Relaxed structures: NaSe

In NaSe, one Se atom in 16 was replaced by Cl, As or Sb. All runs used one cell of 32 atoms, in which the atoms and the lattice relaxed.

Cl substituting for Se in NaSe (P63/mmc), 1 in 16, spin-polarized, relaxed in r2SCAN:
{"group": "P3m1", "cell": {"a": 9.237, "c": 10.944}, "sites": [["Cl", "1a", 0, 0, 0.6083], ["Na", "1a", 0, 0, 0.2469], ["Na", "1b", "1/3", "2/3", 0.5048], ["Na", "1b", "1/3", "2/3", 0.9939], ["Na", "1c", "2/3", "1/3", 0.7477], ["Na", "3d", 0.0005, 0.5002, 0.2501], ["Na", "3d", 0.1549, 0.3098, 0.7541], ["Na", "3d", 0.3276, 0.1638, 0.4939], ["Na", "3d", 0.3396, 0.1698, 0.0034], ["Se", "1a", 0, 0, 0.9033], ["Se", "1c", "2/3", "1/3", 0.14], ["Se", "1c", "2/3", "1/3", 0.3635], ["Se", "3d", 0.0012, 0.5006, 0.6372], ["Se", "3d", 0.0016, 0.5008, 0.8601], ["Se", "3d", 0.1671, 0.3343, 0.1379], ["Se", "3d", 0.1692, 0.3385, 0.3605]]}

Cl substituting for Se in NaSe (P63/mmc), 1 in 16, spin-polarized, relaxed in PBEsol (doubtful):
{"group": "P3m1", "cell": {"a": 9.235, "c": 10.733}, "sites": [["Cl", "1a", 0, 0, 0.5957], ["Na", "1a", 0, 0, 0.2422], ["Na", "1b", "1/3", "2/3", 0.5083], ["Na", "1b", "1/3", "2/3", 0.9932], ["Na", "1c", "2/3", "1/3", 0.7485], ["Na", "3d", 0.0002, 0.5001, 0.2495], ["Na", "3d", 0.1498, 0.2996, 0.7557], ["Na", "3d", 0.327, 0.1635, 0.4936], ["Na", "3d", 0.3358, 0.1679, 0.0023], ["Se", "1a", 0, 0, 0.9087], ["Se", "1c", "2/3", "1/3", 0.1369], ["Se", "1c", "2/3", "1/3", 0.3656], ["Se", "3d", 0.0012, 0.5006, 0.6354], ["Se", "3d", 0.0018, 0.5009, 0.8625], ["Se", "3d", 0.1675, 0.335, 0.1372], ["Se", "3d", 0.1714, 0.3429, 0.3642]]}

As substituting for Se in NaSe (P63/mmc), 1 in 16, spin-polarized, relaxed in r2SCAN:
{"group": "P3m1", "cell": {"a": 9.32, "c": 10.775}, "sites": [["As", "1a", 0, 0, 0.6319], ["Na", "1a", 0, 0, 0.2505], ["Na", "1b", "1/3", "2/3", 0.0015], ["Na", "1b", "1/3", "2/3", 0.4997], ["Na", "1c", "2/3", "1/3", 0.7515], ["Na", "3d", 0.0005, 0.5002, 0.2502], ["Na", "3d", 0.1685, 0.3371, 0.7493], ["Na", "3d", 0.3305, 0.1652, 0.0014], ["Na", "3d", 0.3366, 0.1683, 0.4983], ["Se", "1a", 0, 0, 0.8561], ["Se", "1c", "2/3", "1/3", 0.1359], ["Se", "1c", "2/3", "1/3", 0.3626], ["Se", "3d", 0.1658, 0.3316, 0.3649], ["Se", "3d", 0.1674, 0.3348, 0.1372], ["Se", "3d", 0.5001, 0.0002, 0.6378], ["Se", "3d", 0.5002, 0.0003, 0.8643]]}

As substituting for Se in NaSe (P63/mmc), 1 in 16, spin-polarized, relaxed in PBEsol:
{"group": "P3m1", "cell": {"a": 9.321, "c": 10.539}, "sites": [["As", "1a", 0, 0, 0.6238], ["Na", "1a", 0, 0, 0.2503], ["Na", "1b", "1/3", "2/3", 0.0013], ["Na", "1b", "1/3", "2/3", 0.5002], ["Na", "1c", "2/3", "1/3", 0.7528], ["Na", "3d", 0.0006, 0.5003, 0.2504], ["Na", "3d", 0.1683, 0.3365, 0.7483], ["Na", "3d", 0.3292, 0.1646, 0.0014], ["Na", "3d", 0.3388, 0.1694, 0.4985], ["Se", "1a", 0, 0, 0.8546], ["Se", "1c", "2/3", "1/3", 0.1321], ["Se", "1c", "2/3", "1/3", 0.3645], ["Se", "3d", 0.0001, 0.5001, 0.6357], ["Se", "3d", 0.1647, 0.3294, 0.3694], ["Se", "3d", 0.1679, 0.3358, 0.1353], ["Se", "3d", 0.5002, 0.0003, 0.8679]]}

Sb substituting for Se in NaSe (P63/mmc), 1 in 16, spin-polarized, relaxed in r2SCAN:
{"group": "P3m1", "cell": {"a": 9.355, "c": 10.847}, "sites": [["Na", "1a", 0, 0, 0.2486], ["Na", "1b", "1/3", "2/3", 0.004], ["Na", "1b", "1/3", "2/3", 0.5009], ["Na", "1c", "2/3", "1/3", 0.7537], ["Na", "3d", 0.0022, 0.5011, 0.2479], ["Na", "3d", 0.1711, 0.3422, 0.7557], ["Na", "3d", 0.3274, 0.1637, 0.0014], ["Na", "3d", 0.3512, 0.1756, 0.4939], ["Sb", "1a", 0, 0, 0.6179], ["Se", "1a", 0, 0, 0.8593], ["Se", "1c", "2/3", "1/3", 0.1322], ["Se", "1c", "2/3", "1/3", 0.3568], ["Se", "3d", 0.0005, 0.5003, 0.6406], ["Se", "3d", 0.1643, 0.3286, 0.3654], ["Se", "3d", 0.1681, 0.3362, 0.1382], ["Se", "3d", 0.501, 0.0019, 0.8658]]}

Sb substituting for Se in NaSe (P63/mmc), 1 in 16, spin-polarized, relaxed in PBEsol:
{"group": "P3m1", "cell": {"a": 9.346, "c": 10.613}, "sites": [["Na", "1a", 0, 0, 0.2443], ["Na", "1b", "1/3", "2/3", 0.0037], ["Na", "1b", "1/3", "2/3", 0.5025], ["Na", "1c", "2/3", "1/3", 0.7568], ["Na", "3d", 0.0027, 0.5014, 0.2481], ["Na", "3d", 0.1704, 0.3407, 0.7549], ["Na", "3d", 0.3247, 0.1624, 0.0014], ["Na", "3d", 0.3567, 0.1783, 0.4945], ["Sb", "1a", 0, 0, 0.6029], ["Se", "1a", 0, 0, 0.8526], ["Se", "1c", "2/3", "1/3", 0.1259], ["Se", "1c", "2/3", "1/3", 0.3559], ["Se", "3d", 0.0012, 0.5006, 0.6396], ["Se", "3d", 0.1607, 0.3213, 0.3721], ["Se", "3d", 0.1691, 0.3381, 0.1375], ["Se", "3d", 0.5011, 0.0022, 0.8703]]}
